Relaxed structures from a DFT study of H on P's site in AlP (F-43m)

They can include metastable forms and reference structures, such as a clean host or a free molecule. Learned potentials proposed many of the starting structures, and made any amorphous part.

A periodic cell (Al27HP26, charge +2), relaxed in r2SCAN:
54
Lattice="-8.2175 0 8.2175 0 8.2175 8.2175 -8.2175 8.2175 0" pbc="T T T"
Al -2.764 2.745 0.018
Al -2.731 0.037 2.743
Al -5.465 2.716 2.753
Al -2.7 5.434 2.767
Al -5.147 7.878 3.069
P -9.498 9.615 4.037
P -4.098 4.088 4.119
P -6.871 6.803 4.146
Al -5.474 0.038 5.487
Al -8.196 2.748 5.454
Al -5.448 5.433 5.519
Al -10.948 5.508 5.486
Al -2.731 8.204 5.485
Al -8.202 8.253 5.487
Al -10.949 10.941 5.489
Al -5.484 10.961 5.515
Al -8.228 13.653 5.455
P -9.599 6.906 6.834
P -6.886 4.124 6.868
P -4.099 6.848 6.856
P -12.4 9.617 6.939
P -6.831 9.586 6.861
P -9.579 12.307 6.854
Al -0.306 7.893 7.912
Al -8.228 5.547 8.203
Al -5.473 8.213 8.229
Al -10.948 8.254 8.229
Al -8.214 10.934 8.221
Al -5.486 13.634 8.24
Al -10.976 13.654 8.207
Al -5.552 2.838 8.306
P -9.568 4.124 9.543
P -12.291 6.803 9.559
P -6.84 6.859 9.595
P -9.575 9.586 9.602
P -4.105 9.586 9.587
H -15.058 10.406 9.587
P -12.331 12.342 9.643
P -6.839 12.284 9.595
P -9.602 15.023 9.634
Al -8.142 2.845 10.892
Al -5.447 5.55 10.986
Al -8.205 8.214 10.96
Al -10.918 10.963 10.95
Al -8.19 13.634 10.952
P -9.578 6.848 12.333
P -12.306 9.628 12.345
P -6.849 9.586 12.33
P -15.009 12.341 12.319
P -9.592 12.339 12.344
P -12.297 15.125 12.356
P -15.023 15.022 15.047
P -9.595 9.631 15.056
P -12.309 12.339 15.059

A periodic cell (Al27HP26), relaxed in r2SCAN:
54
Lattice="-8.2175 0 8.2175 0 8.2175 8.2175 -8.2175 8.2175 0" pbc="T T T"
Al -5.477 8.247 2.984
P -9.55 9.537 4.035
P -4.109 4.1 4.065
P -6.87 6.788 4.154
Al -2.723 2.731 5.413
Al -5.461 5.435 5.476
Al -8.239 8.186 5.487
Al -2.692 8.182 5.5
P -6.917 4.117 6.777
P -4.101 6.822 6.835
P -9.653 6.854 6.844
P -12.372 9.572 6.788
P -6.853 9.58 6.821
P -9.584 12.309 6.807
Al -5.706 2.624 8.119
Al -8.113 0.255 8.171
Al -13.732 5.538 8.213
Al -8.26 5.472 8.185
Al -11.017 8.235 8.211
Al -5.482 8.204 8.184
Al -8.222 10.946 8.189
Al -10.951 13.665 8.196
P -6.863 6.837 9.541
P -4.115 9.588 9.54
P -12.431 12.227 9.505
P -9.52 15.142 9.506
P -9.53 4.046 9.586
P -12.411 6.931 9.63
P -9.61 9.589 9.554
P -6.86 12.335 9.552
Al -16.249 10.74 10.824
Al -5.493 5.442 10.898
Al -10.951 5.468 10.919
Al -8.229 8.209 10.909
Al -2.736 8.2 10.891
H -14.805 9.462 10.882
Al -10.996 10.947 10.912
Al -5.486 10.954 10.908
Al -8.226 13.722 10.902
P -9.637 12.367 12.239
P -12.341 15.054 12.246
P -9.584 6.837 12.293
P -6.87 9.597 12.266
P -15.052 12.27 12.262
P -12.246 9.606 12.414
Al -8.215 5.455 13.647
Al -5.496 8.199 13.614
Al -8.267 10.984 13.593
Al -13.683 10.971 13.706
Al -10.991 13.707 13.655
P -9.604 9.644 15.006
P -15.085 15.11 15.028
P -12.349 12.382 15.075
Al -10.964 10.984 16.407

A periodic cell (Al27HP26, charge -2), relaxed in r2SCAN:
54
Lattice="-8.2175 0 8.2175 0 8.2175 8.2175 -8.2175 8.2175 0" pbc="T T T"
Al -5.469 2.772 2.732
Al -8.235 5.54 2.727
Al -10.891 8.249 2.709
Al -5.739 8.428 2.71
P -9.474 9.625 4.024
P -4.091 4.131 4.107
P -6.861 6.848 4.145
Al -5.474 0.015 5.48
Al -8.245 2.78 5.471
Al -10.953 5.516 5.48
Al -5.48 5.495 5.484
Al -8.219 8.232 5.479
Al -10.958 10.942 5.474
P -6.879 4.158 6.831
P -4.103 6.873 6.842
P -6.842 9.629 6.849
P -9.603 12.343 6.841
P -9.62 6.909 6.871
P -12.437 9.627 6.934
Al -10.864 2.768 8.228
Al -13.67 5.543 8.233
Al -8.235 5.508 8.214
Al -2.776 5.477 8.238
Al -5.465 8.251 8.212
Al -16.196 8.389 8.243
Al -8.223 10.988 8.221
Al -11.021 8.247 8.252
Al -5.961 2.578 8.401
P -12.444 12.291 9.544
P -9.556 15.124 9.518
P -9.456 4.068 9.64
P -6.844 6.895 9.587
H -15.066 8.241 9.563
P -9.609 9.63 9.595
P -4.084 9.628 9.578
P -6.847 12.368 9.584
P -12.367 6.919 9.661
Al -15.929 10.769 10.774
Al -10.919 5.482 10.924
Al -5.453 5.512 10.963
Al -8.226 8.251 10.958
Al -11.035 10.987 10.956
P -9.589 6.871 12.326
P -12.349 9.585 12.34
P -6.847 9.626 12.32
P -15.021 12.369 12.336
P -9.617 12.363 12.294
P -12.288 15.129 12.308
Al -8.213 5.485 13.676
Al -10.951 8.262 13.695
Al -13.652 11.001 13.707
P -15.052 15.056 15.02
P -9.55 9.582 15.059
P -12.282 12.364 15.106

A periodic cell (Al27HP26, charge -2, atomic moments summing to 0.5 μB), relaxed in r2SCAN:
54
Lattice="-8.2175 0 8.2175 0 8.2175 8.2175 -8.2175 8.2175 0" pbc="T T T"
H -6.834 8.183 1.367
Al -5.622 8.227 2.639
Al -5.467 2.761 2.744
Al -8.229 5.49 2.748
Al -10.893 8.273 2.746
P -9.437 9.694 3.967
P -4.09 4.119 4.12
P -6.856 6.84 4.13
Al -8.224 8.268 5.427
Al -8.223 2.757 5.512
Al -10.954 5.521 5.479
Al -5.476 5.476 5.488
Al -13.688 8.268 5.529
Al -10.959 10.902 5.48
P -9.608 6.938 6.835
P -4.102 6.873 6.842
P -6.844 9.621 6.832
P -9.601 12.335 6.832
P -6.871 4.159 6.855
P -12.483 9.693 6.998
Al -10.906 2.756 8.215
Al -13.677 5.49 8.21
Al -8.233 5.535 8.201
Al -2.746 5.481 8.219
Al -11.017 8.27 8.213
Al -5.472 8.251 8.211
Al -8.223 10.978 8.211
Al -16.284 8.235 8.323
Al -5.881 2.805 8.576
P -9.548 4.141 9.577
P -12.318 6.856 9.597
P -6.845 6.902 9.587
P -9.604 9.62 9.589
P -4.089 9.619 9.583
P -6.846 12.347 9.586
P -12.354 12.367 9.595
P -9.586 15.078 9.581
Al -7.807 2.786 10.589
Al -10.938 5.473 10.95
Al -5.455 5.538 10.975
Al -8.221 8.25 10.96
Al -11 10.977 10.957
P -9.591 6.871 12.328
P -12.374 9.559 12.274
P -6.848 9.62 12.337
P -9.607 12.334 12.339
P -15.038 12.372 12.309
P -12.3 15.158 12.341
Al -8.216 5.475 13.68
Al -10.955 8.262 13.694
Al -13.685 10.975 13.658
P -15.054 15.057 15.045
P -9.533 9.556 15.113
P -12.301 12.332 15.052

A periodic cell (Al27HP26, charge -4), relaxed in r2SCAN:
54
Lattice="-8.2175 0 8.2175 0 8.2175 8.2175 -8.2175 8.2175 0" pbc="T T T"
H -6.85 7.859 1.367
Al -8.024 10.525 2.555
Al -5.482 2.809 2.732
Al -10.943 8.211 2.75
Al -8.235 5.62 2.758
P -4.109 4.186 4.105
P -6.81 6.962 4.088
P -9.621 9.604 4.144
Al -8.227 2.769 5.535
Al -2.738 2.782 5.476
Al -10.95 5.48 5.481
Al -5.548 5.53 5.485
Al -13.682 8.212 5.489
Al -8.223 8.211 5.465
P -4.111 6.886 6.844
P -12.287 9.604 6.81
P -6.854 9.633 6.845
P -9.585 12.403 6.847
P -6.774 4.049 6.908
P -9.559 6.832 6.871
Al -10.897 2.771 8.206
Al -8.204 5.396 8.226
Al -13.673 5.619 8.199
Al -10.965 8.21 8.207
Al -5.479 8.248 8.218
Al -8.21 11.027 8.221
Al -2.752 5.53 8.281
Al -13.878 10.523 8.406
Al -16.077 8.767 8.566
P -12.386 12.276 9.523
P -9.574 15.174 9.55
P -6.846 6.849 9.585
P -12.341 6.96 9.622
P -9.586 9.633 9.577
P -4.106 9.631 9.595
P -6.847 12.434 9.585
P -9.522 4.052 9.658
Al -14.051 8.77 10.595
Al -10.945 5.53 10.885
Al -13.702 13.623 10.95
Al -8.213 8.248 10.953
Al -11.006 10.993 10.973
P -9.586 6.886 12.323
P -12.351 9.588 12.296
P -6.836 9.631 12.326
P -15.128 12.275 12.267
P -9.565 12.355 12.313
P -12.343 15.05 12.307
Al -13.675 10.992 13.642
Al -8.15 5.532 13.683
Al -10.956 8.305 13.694
P -9.554 9.581 15.098
P -12.336 12.355 15.084
P -15.098 15.177 15.08

A periodic cell (Al27HP26, charge -3, atomic moments summing to 0.3 μB), relaxed in r2SCAN:
54
Lattice="-8.2175 0 8.2175 0 8.2175 8.2175 -8.2175 8.2175 0" pbc="T T T"
H -6.847 7.969 1.365
Al -5.472 2.8 2.73
Al -8.235 5.595 2.734
Al -10.923 8.234 2.733
P -4.097 4.168 4.102
P -6.842 6.921 4.122
P -9.576 9.608 4.118
Al -5.46 0.01 5.463
Al -8.237 2.78 5.485
Al -2.739 2.766 5.476
Al -10.951 5.501 5.48
Al -5.511 5.518 5.479
Al -8.228 8.225 5.491
P -4.109 6.884 6.84
P -12.334 9.608 6.838
P -9.597 12.383 6.849
P -6.824 4.097 6.861
P -9.585 6.857 6.88
P -6.85 9.635 6.86
Al -10.877 2.768 8.221
Al -8.21 5.443 8.224
Al -13.672 5.593 8.223
Al -10.986 8.231 8.225
Al -5.47 8.252 8.217
Al -8.219 11.017 8.224
Al -2.774 5.507 8.263
Al -14.031 10.609 8.343
Al -16.098 8.581 8.38
P -12.436 12.264 9.525
P -9.568 15.166 9.53
P -6.844 6.875 9.586
P -12.347 6.951 9.643
P -9.596 9.636 9.583
P -4.097 9.634 9.588
P -6.847 12.408 9.586
P -9.467 4.039 9.654
Al -14.039 8.601 10.784
Al -16.087 10.607 10.84
Al -10.92 5.506 10.9
Al -8.223 8.252 10.953
Al -11.026 10.989 10.957
Al -13.695 13.667 10.952
P -9.587 6.884 12.327
P -12.36 9.598 12.32
P -6.84 9.632 12.31
P -15.079 12.322 12.314
P -9.597 12.368 12.292
P -12.318 15.077 12.297
Al -8.185 5.519 13.689
Al -10.956 8.288 13.693
Al -13.666 11.002 13.691
P -15.066 15.135 15.046
P -9.545 9.59 15.073
P -12.305 12.368 15.103

A periodic cell (Al27HP26, charge -1, atomic moments summing to 0.3 μB), relaxed in r2SCAN:
54
Lattice="-8.2175 0 8.2175 0 8.2175 8.2175 -8.2175 8.2175 0" pbc="T T T"
Al -8.105 8.193 0.104
Al -5.591 8.207 2.631
Al -2.688 0.046 2.732
Al -5.472 2.758 2.744
P -9.452 9.671 3.976
P -4.098 4.125 4.114
P -6.851 6.831 4.12
Al -8.207 8.261 5.428
Al -5.481 0.045 5.526
Al -8.224 2.753 5.525
Al -10.953 5.516 5.479
Al -5.473 5.487 5.498
Al -10.955 10.949 5.475
P -9.61 6.944 6.823
P -4.105 6.879 6.845
P -6.841 9.623 6.828
P -9.594 12.339 6.837
P -6.869 4.16 6.874
P -12.455 9.673 6.979
Al -10.904 2.752 8.208
Al -2.759 5.484 8.213
Al -8.241 5.562 8.191
Al -11.004 8.262 8.225
Al -5.469 8.259 8.21
Al -8.219 10.975 8.21
Al -5.788 2.775 8.521
P -9.553 4.156 9.566
P -12.316 6.835 9.582
P -6.846 6.909 9.586
H -15.068 8.301 9.584
P -9.602 9.625 9.589
P -4.089 9.624 9.583
P -6.846 12.341 9.586
P -12.354 12.373 9.61
P -9.598 15.049 9.594
Al -7.898 2.77 10.648
Al -10.933 5.488 10.957
Al -5.448 5.564 10.982
Al -8.222 8.259 10.963
Al -11 10.969 10.969
Al -8.232 13.688 10.975
P -9.586 6.879 12.328
P -12.376 9.55 12.276
P -6.849 9.622 12.344
P -9.606 12.324 12.348
P -15.036 12.377 12.297
P -12.297 15.161 12.351
Al -8.218 5.484 13.672
Al -10.953 8.262 13.696
Al -13.68 10.973 13.651
P -12.3 12.325 15.047
P -15.055 15.048 15.048
P -9.528 9.547 15.119
Al -13.676 13.69 16.418

A periodic cell (Al27HP26, charge +1, atomic moments summing to 0.3 μB), relaxed in r2SCAN:
54
Lattice="-8.2175 0 8.2175 0 8.2175 8.2175 -8.2175 8.2175 0" pbc="T T T"
Al -5.498 5.504 0.012
Al -8.117 10.833 2.752
Al -5.543 8.295 2.881
P -4.112 4.102 4.064
P -6.892 6.832 4.118
P -9.567 9.526 4.078
Al -2.717 2.745 5.415
Al -5.464 5.479 5.435
Al -2.74 8.188 5.448
Al -8.238 8.184 5.52
Al -5.456 10.967 5.518
P -6.911 4.139 6.766
P -4.113 6.839 6.826
P -12.322 9.553 6.784
P -6.851 9.58 6.837
P -9.585 12.312 6.815
P -9.626 6.832 6.876
Al -5.394 2.871 7.986
Al -10.953 2.744 8.219
Al -8.236 5.465 8.225
Al -2.738 5.461 8.174
Al -10.986 8.217 8.236
Al -5.48 8.207 8.197
Al -8.22 10.947 8.196
P -9.574 15.076 9.549
P -9.523 4.034 9.606
P -6.85 6.838 9.56
P -12.422 6.934 9.617
P -9.593 9.586 9.563
P -4.109 9.58 9.56
P -12.352 12.293 9.56
P -6.858 12.325 9.563
H -14.95 9.523 10.549
Al -10.967 5.477 10.919
Al -5.489 5.47 10.927
Al -8.225 8.204 10.919
Al -2.754 8.2 10.918
Al -10.957 10.938 10.934
Al -5.484 10.947 10.917
Al -8.222 13.686 10.923
P -9.59 6.836 12.287
P -6.86 9.585 12.277
P -15.03 12.287 12.301
P -9.619 12.349 12.284
P -12.329 15.048 12.292
P -12.305 9.618 12.358
Al -8.23 5.448 13.643
Al -5.5 8.203 13.628
Al -8.242 10.953 13.612
Al -10.972 13.695 13.69
P -9.629 9.628 14.992
P -15.069 15.06 15.022
P -12.324 12.359 15.097
Al -8.328 8.185 16.265

A periodic cell (Al27HP26, charge +2), relaxed in r2SCAN:
54
Lattice="-8.2175 0 8.2175 0 8.2175 8.2175 -8.2175 8.2175 0" pbc="T T T"
Al -2.681 5.408 2.742
Al -5.16 7.892 3.017
P -9.497 9.561 4.03
P -4.078 4.065 4.095
P -6.847 6.789 4.115
Al -10.9 10.92 5.438
Al -8.204 13.623 5.438
Al -5.429 5.419 5.483
Al -8.19 8.211 5.475
Al -2.711 8.169 5.464
Al -5.469 10.938 5.489
P -6.866 4.086 6.833
P -9.565 6.841 6.822
P -4.084 6.819 6.838
P -6.813 9.554 6.837
P -9.563 12.284 6.837
P -12.318 9.55 6.86
Al -0.253 7.904 7.92
Al -5.356 2.872 8.107
Al -8.209 5.486 8.208
Al -10.905 8.2 8.212
Al -5.455 8.187 8.213
Al -8.186 10.913 8.197
Al -2.736 10.94 8.22
Al -10.945 13.641 8.188
Al -5.461 13.619 8.216
P -12.279 6.79 9.547
P -9.546 4.078 9.552
P -6.823 6.824 9.575
P -9.55 9.558 9.573
P -4.08 9.556 9.568
P -12.296 12.298 9.62
P -6.818 12.27 9.572
P -9.571 15.01 9.604
H -15.24 10.187 9.764
Al -8.188 8.182 10.939
Al -10.89 10.914 10.939
Al -5.443 10.911 10.941
Al -16.333 10.957 10.867
Al -8.171 13.617 10.93
Al -10.941 16.425 10.946
Al -13.668 13.706 10.958
P -9.557 6.815 12.313
P -12.289 9.591 12.329
P -6.821 9.554 12.302
P -15.012 12.298 12.295
P -9.56 12.303 12.318
P -12.29 15.059 12.324
Al -8.181 10.913 13.649
Al -10.929 13.679 13.683
Al -13.674 16.422 13.664
P -9.579 9.59 15.04
P -12.295 12.306 15.044
P -15.008 15.007 15.033

A periodic cell (Al27HP26, charge +2), relaxed in r2SCAN:
54
Lattice="-8.2175 0 8.2175 0 8.2175 8.2175 -8.2175 8.2175 0" pbc="T T T"
Al -2.749 2.731 0.03
Al -2.7 5.417 2.763
Al -10.965 8.221 2.758
Al -5.199 7.928 3.023
P -4.105 4.082 4.119
P -6.871 6.808 4.129
P -9.537 9.562 4.084
Al -5.451 5.448 5.498
Al -10.953 5.463 5.493
Al -8.209 8.217 5.508
Al -2.726 8.182 5.485
Al -10.921 10.938 5.459
Al -5.488 10.947 5.506
Al -8.218 13.639 5.461
P -6.878 4.097 6.845
P -9.579 6.835 6.849
P -4.095 6.831 6.862
P -12.318 9.542 6.859
P -6.832 9.57 6.861
P -9.575 12.296 6.856
Al -5.289 2.928 8.048
Al -0.257 7.938 7.965
Al -8.219 5.486 8.238
Al -10.914 8.201 8.235
Al -5.476 8.196 8.231
Al -8.205 10.924 8.223
Al -5.477 13.636 8.238
Al -10.948 13.66 8.212
P -9.554 4.078 9.585
P -12.299 6.807 9.572
P -6.837 6.829 9.599
P -9.565 9.562 9.598
P -4.1 9.562 9.586
P -12.307 12.316 9.64
P -6.832 12.283 9.594
P -9.589 15.032 9.632
H -15.362 10.049 9.889
Al -16.371 10.922 10.912
Al -8.192 13.628 10.949
Al -8.204 8.187 10.964
Al -10.905 10.925 10.958
Al -5.459 10.921 10.96
Al -13.698 13.702 10.985
P -9.576 6.824 12.335
P -12.302 9.604 12.347
P -6.838 9.565 12.322
P -15.047 12.292 12.317
P -9.579 12.315 12.34
P -12.309 15.055 12.339
Al -5.477 8.203 13.672
Al -8.2 10.922 13.667
P -9.594 9.604 15.063
P -12.316 12.307 15.074
P -15.028 15.028 15.061

A periodic cell (Al27HP26), relaxed in r2SCAN:
54
Lattice="-8.2175 0 8.2175 0 8.2175 8.2175 -8.2175 8.2175 0" pbc="T T T"
Al -8.108 8.108 0.141
H -6.806 8.247 1.445
Al -5.564 8.015 2.687
Al -2.716 0.08 2.768
Al -5.483 2.769 2.763
Al -2.727 5.499 2.772
P -9.483 9.708 4.007
P -4.114 4.142 4.132
P -6.905 6.813 4.167
Al -5.48 0.08 5.532
Al -8.236 2.761 5.537
Al -2.746 2.77 5.502
Al -10.975 5.522 5.49
Al -5.473 5.498 5.521
Al -8.238 8.294 5.455
P -9.639 6.963 6.823
P -6.859 9.635 6.848
P -6.906 4.203 6.868
P -4.119 6.901 6.867
P -9.596 12.367 6.867
P -12.457 9.707 6.983
Al -10.929 2.761 8.23
Al -2.759 5.515 8.227
Al -8.266 5.604 8.198
Al -11.008 8.293 8.225
Al -5.489 8.276 8.233
Al -8.232 10.987 8.231
Al -5.461 13.66 8.209
Al -5.751 2.874 8.454
P -9.596 4.201 9.558
P -12.301 6.816 9.561
P -6.867 6.925 9.6
P -9.618 9.636 9.604
P -4.106 9.637 9.601
P -6.858 12.347 9.606
P -12.358 12.41 9.631
P -9.607 15.067 9.657
Al -8.011 2.875 10.716
Al -5.466 5.597 10.995
Al -8.234 8.278 10.976
Al -11.025 10.972 10.966
Al -8.256 13.657 11.005
P -12.436 9.542 12.246
P -9.597 6.901 12.345
P -15.049 12.413 12.324
P -6.864 9.638 12.358
P -9.642 12.307 12.369
P -12.312 15.175 12.371
Al -8.236 5.516 13.705
Al -10.965 8.263 13.716
Al -13.718 10.972 13.658
P -12.315 12.308 15.041
P -15.027 15.068 15.076
P -9.507 9.553 15.177

A periodic cell (Al27HP26), relaxed in r2SCAN:
54
Lattice="-8.2175 0 8.2175 0 8.2175 8.2175 -8.2175 8.2175 0" pbc="T T T"
Al -8.202 5.536 2.715
Al -2.729 5.473 2.755
P -9.564 9.58 4.039
P -4.111 4.104 4.107
P -6.817 6.862 4.121
Al -2.75 2.736 5.475
Al -5.464 5.471 5.49
Al -8.208 8.23 5.458
Al -2.671 8.178 5.546
Al -8.207 13.67 5.476
P -6.89 4.13 6.824
P -9.616 6.892 6.816
P -6.849 9.594 6.841
P -9.587 12.308 6.849
P -4.1 6.835 6.872
P -12.401 9.578 6.876
Al -8.171 0.271 8.249
Al -13.718 5.534 8.232
Al -8.251 5.512 8.179
Al -10.976 8.23 8.224
Al -5.485 8.218 8.213
Al -8.211 10.954 8.225
Al -10.961 13.668 8.229
Al -5.715 2.64 8.251
P -9.613 4.134 9.54
P -6.865 6.849 9.569
P -12.313 6.861 9.615
P -9.595 9.594 9.585
P -4.122 9.609 9.566
P -12.409 12.244 9.569
P -6.852 12.35 9.582
P -9.55 15.14 9.552
H -14.251 9.418 10.384
Al -8.202 2.667 10.747
Al -5.5 5.453 10.933
Al -8.222 8.218 10.949
Al -2.758 8.214 10.926
Al -5.489 10.966 10.945
Al -10.964 10.956 10.963
Al -13.522 8.225 11.128
P -9.563 6.835 12.334
P -6.868 9.608 12.312
P -15.08 12.251 12.251
P -9.603 12.392 12.277
P -12.357 15.069 12.292
P -12.193 9.601 12.458
Al -8.254 11.002 13.646
Al -5.505 8.213 13.675
Al -13.688 10.954 13.69
Al -10.978 13.724 13.673
P -9.608 9.658 15.042
P -12.373 12.39 15.048
P -15.096 15.134 15.097
Al -11.005 10.999 16.395

A periodic cell (Al27HP26, charge -2), relaxed in r2SCAN:
54
Lattice="-8.2175 0 8.2175 0 8.2175 8.2175 -8.2175 8.2175 0" pbc="T T T"
Al -5.671 8.274 2.63
Al -10.875 8.223 2.689
P -9.456 9.656 3.948
P -4.107 4.114 4.084
P -6.858 6.818 4.1
Al -2.745 2.704 5.441
Al -8.222 8.239 5.408
Al -5.478 5.467 5.474
Al -8.216 13.696 5.486
P -6.889 4.142 6.827
P -9.624 6.913 6.8
P -6.844 9.585 6.823
P -9.606 12.306 6.832
P -4.093 6.829 6.852
P -12.453 9.636 6.894
Al -10.882 2.746 8.21
Al -8.26 5.519 8.172
Al -11.031 8.25 8.181
Al -5.467 8.213 8.199
Al -8.226 10.943 8.199
Al -10.986 13.639 8.247
Al -16.047 8.36 8.405
Al -6.081 2.63 8.533
P -9.531 15.073 9.53
P -9.572 4.16 9.594
P -12.366 6.881 9.585
P -6.852 6.859 9.567
P -9.611 9.584 9.569
P -4.084 9.593 9.559
P -12.448 12.231 9.564
P -6.847 12.319 9.561
Al -16.067 11.011 10.655
H -14.599 9.818 10.754
Al -10.972 5.511 10.934
Al -8.23 8.216 10.944
Al -5.471 10.952 10.931
Al -8.239 13.686 10.941
Al -11.031 10.92 10.956
Al -13.681 13.696 10.954
P -9.589 6.852 12.334
P -12.32 9.507 12.35
P -6.852 9.594 12.302
P -9.62 12.302 12.294
P -15.045 12.368 12.347
P -12.285 15.102 12.279
Al -13.666 10.944 13.66
Al -8.238 10.959 13.696
Al -10.957 13.7 13.665
Al -13.678 16.428 13.681
Al -10.897 8.241 13.755
P -15.042 15.048 15.03
P -9.478 9.553 15.14
P -12.291 12.311 15.052
Al -13.677 13.694 16.403

A periodic cell (Al27HP26, charge -2), relaxed in r2SCAN:
54
Lattice="-8.2175 0 8.2175 0 8.2175 8.2175 -8.2175 8.2175 0" pbc="T T T"
Al -8.019 8.24 0.393
Al -5.449 2.731 2.782
Al -8.214 5.433 2.817
Al -10.884 8.242 2.794
P -9.423 9.66 4.02
P -4.077 4.103 4.147
P -6.824 6.823 4.121
Al -8.181 8.227 5.447
Al -10.935 5.481 5.521
Al -5.486 5.451 5.518
Al -10.907 10.942 5.507
Al -8.217 2.697 5.591
Al -13.669 8.261 5.606
P -6.833 4.093 6.945
P -9.569 6.903 6.85
P -4.098 6.851 6.852
P -6.817 9.599 6.856
P -9.551 12.343 6.871
P -12.387 9.678 7.021
Al -10.886 2.714 8.215
Al -13.655 5.463 8.221
Al -8.217 5.514 8.232
Al -10.963 8.228 8.248
Al -5.444 8.23 8.236
Al -8.188 10.959 8.24
Al -10.925 13.72 8.233
Al -13.922 11.017 8.693
H -8.292 1.533 9.28
P -9.577 4.153 9.585
P -12.302 6.828 9.595
P -6.817 6.878 9.618
P -9.566 9.604 9.621
P -4.069 9.593 9.621
P -6.819 12.319 9.622
P -12.265 12.414 9.661
P -9.579 15.016 9.668
Al -7.88 2.716 10.535
Al -13.993 8.257 10.607
Al -10.938 5.485 10.972
Al -8.197 8.228 10.996
Al -10.973 10.95 11.006
Al -13.645 13.759 11.036
P -12.44 9.533 12.207
P -15.065 12.359 12.301
P -9.58 6.861 12.351
P -6.823 9.591 12.386
P -9.578 12.28 12.407
P -12.287 15.145 12.417
Al -13.688 10.96 13.636
Al -10.997 8.265 13.656
Al -16.392 13.728 13.724
P -9.558 9.48 15.117
P -12.306 12.289 15.061
P -15.058 15.102 15.155

A periodic cell (Al64HP63, charge +2), relaxed in r2SCAN:
128
Lattice="-10.9567 0 10.9567 0 10.9567 10.9567 -10.9567 10.9567 0" pbc="T T T"
Al -2.742 0.028 2.733
Al -2.733 5.468 2.746
Al -5.443 8.161 2.76
Al -7.896 10.624 3.061
P -12.224 12.345 4.008
P -4.098 4.091 4.102
P -6.841 6.817 4.116
P -9.612 9.54 4.133
Al -13.663 13.685 5.446
Al -5.474 0.01 5.482
Al -5.468 5.446 5.488
Al -0.008 5.468 5.473
Al -13.693 8.23 5.476
Al -8.197 8.161 5.515
Al -2.74 8.191 5.48
Al -5.45 10.93 5.506
Al -10.95 10.982 5.481
Al -8.226 13.698 5.511
P -4.108 6.827 6.848
P -12.324 9.61 6.833
P -15.066 12.34 6.849
P -12.32 15.047 6.838
P -6.854 4.091 6.858
P -9.598 6.831 6.864
P -6.845 9.573 6.852
P -9.58 12.32 6.856
Al -8.224 0.029 8.214
Al -13.7 5.493 8.213
Al -8.21 5.468 8.224
Al -16.438 8.23 8.22
Al -10.957 8.239 8.209
Al -5.476 8.192 8.217
Al -0.019 8.161 8.182
Al -8.211 10.947 8.226
Al -2.767 10.929 8.189
Al -13.699 10.966 8.214
Al -10.957 13.687 8.222
Al -5.484 13.693 8.222
Al -13.705 16.403 8.208
Al -8.217 16.422 8.22
Al -16.469 13.686 8.251
P -9.629 4.122 9.591
P -6.853 6.84 9.591
P -12.343 6.883 9.57
P -15.081 9.61 9.589
P -9.586 9.589 9.587
P -4.112 9.574 9.586
P -12.327 12.324 9.586
P -6.845 12.321 9.585
P -15.075 15.047 9.593
P -9.583 15.052 9.583
P -12.332 17.774 9.581
P -17.906 12.345 9.689
Al -0.319 10.628 10.637
Al -10.974 5.532 10.938
Al -5.484 5.469 10.948
Al -2.773 8.162 10.937
Al -10.964 16.4 10.949
Al -8.297 2.851 11.036
Al -13.704 8.239 10.955
Al -8.216 8.223 10.956
Al -5.486 10.947 10.952
Al -16.433 10.983 10.963
Al -10.956 10.958 10.957
Al -13.692 13.687 10.956
Al -8.217 13.683 10.958
Al -2.772 13.7 10.964
Al -5.48 16.423 10.957
Al -8.229 19.109 10.968
P -12.322 4.122 12.283
P -15.05 6.831 12.315
P -9.587 6.859 12.326
P -17.781 9.541 12.3
P -12.326 9.589 12.326
P -6.848 9.588 12.326
P -15.057 12.32 12.333
P -9.586 12.322 12.326
P -4.117 12.322 12.319
H -20.543 13.161 12.323
P -12.33 15.052 12.33
P -6.843 15.053 12.323
P -15.081 17.788 12.338
P -9.587 17.759 12.327
P -17.808 15.079 12.368
P -12.35 20.499 12.354
Al -10.881 2.854 13.62
Al -8.199 5.532 13.713
Al -10.958 8.223 13.696
Al -5.469 8.239 13.697
Al -13.688 10.947 13.702
Al -8.217 10.957 13.696
Al -16.403 13.698 13.687
Al -10.955 13.683 13.696
Al -5.482 13.688 13.697
Al -13.693 16.423 13.696
Al -8.209 16.4 13.704
Al -10.945 19.109 13.685
P -12.322 6.84 15.06
P -15.061 9.573 15.068
P -9.587 9.588 15.064
P -12.328 12.321 15.067
P -6.847 12.323 15.066
P -17.781 12.35 15.089
P -20.502 15.079 15.062
P -15.067 15.069 15.074
P -9.59 15.053 15.07
P -17.789 17.84 15.081
P -12.332 17.798 15.071
P -15.05 20.568 15.063
Al -8.216 8.239 16.444
Al -10.961 10.947 16.426
Al -13.69 13.693 16.429
Al -8.216 13.688 16.431
Al -16.432 16.449 16.437
Al -10.956 16.424 16.433
P -12.327 9.573 17.8
P -15.065 12.332 17.804
P -9.595 12.322 17.796
P -17.796 15.069 17.802
P -12.336 15.07 17.805
P -20.531 17.787 17.788
P -15.066 17.823 17.804
P -17.807 20.568 17.82
Al -10.949 13.7 19.142
P -12.351 12.351 20.518
P -15.065 15.069 20.534
P -17.799 17.798 20.538
P -20.517 20.498 20.519
